Crystal record: LiHgSeI (R3m)

The starting structure is a calculated one from the Alexandria database (agm005208879).

Method
We optimised the atoms and lattice with plane-wave r2SCAN in VASP, keeping the symmetry. We then ran G0W0@PBE (VASP) on the result. For comparison we relaxed it with PBEsol (VASP).

Computing times, on virtual CPUs of a shared Intel Xeon server
Method | k-points | One run
r2SCAN (VASP) | 8×8×8 | 3 min on 1 CPU
PBEsol (VASP) | 8×8×8 | 92 s on 1 CPU
mBJ (VASP) | 8×8×8 | 2.2 min on 1 CPU
r2SCAN-L (VASP) | 8×8×8 | 2.9 min on 2 CPUs
HSE06 (VASP) | 4×4×4 | 3 min on 6 CPUs
SCAN0 (VASP) | 4×4×4 | 2 min on 12 CPUs
G0W0@PBE (VASP) | 4×4×4 | 39 min on 16 CPUs
evGW0@r2SCAN (VASP) | 3×3×3 | 12 min on 16 CPUs
One run is the wall time to compute the 4-atom cell from scratch, at fixed geometry with those k-points, plus any analysis of its bands, orbitals and charges, which differs between methods. Semilocal runs correct the energies, forces and stresses of HSE06 (VASP) and SCAN0 (VASP) for a coarse k-mesh, and a single run's time leaves them out.

The G0W0@PBE gap is rough, as its basis and k-mesh aren't fully converged. Spin-orbit coupling is left out of the properties listed below, though the crystal holds Hg and I. The formation energy's elemental references include the I2 molecule.

Properties
Property | r2SCAN | G0W0@PBE | PBEsol
Band gap (eV) | 0.42 | 0.66 | 0.18
Formation energy (eV/atom) | −0.853 | n/a | −0.751
Volume per atom (Å³) | 30.86 | n/a | 30.03
Bulk modulus (GPa) | n/a | n/a | 29
Harmonic-mean electron mass (m_e) | 0.061 | n/a | n/a

In r2SCAN the gap is direct; the valence edge is mainly Se p; the conduction edge is mainly Hg s and Se p. The self-consistent evGW0@r2SCAN in the program VASP gives a band gap of 0.96 eV. SCAN0 typically makes a semiconductor's gap 0.7 eV too wide. The hybrid SCAN0 in the program VASP disagrees on the band gap, giving 1.64 eV. The hybrid HSE06 in the program VASP disagrees on the band gap, giving 0.92 eV.

Stability
At 0 K, PBEsol finds no imaginary vibration at the zone centre.

Structure
The crystal is trigonal (R3m). Its primitive cell in POSCAR format:
LiHgSeI
1.0
2.2149 3.8363 0
-2.2149 3.8363 0
0 -2.5575 7.2638
Li Se I Hg
1 1 1 1
Direct
0.9995 0.9995 0.9985
0.8824 0.8824 0.6473
0.3775 0.3775 0.1326
0.5191 0.5191 0.5574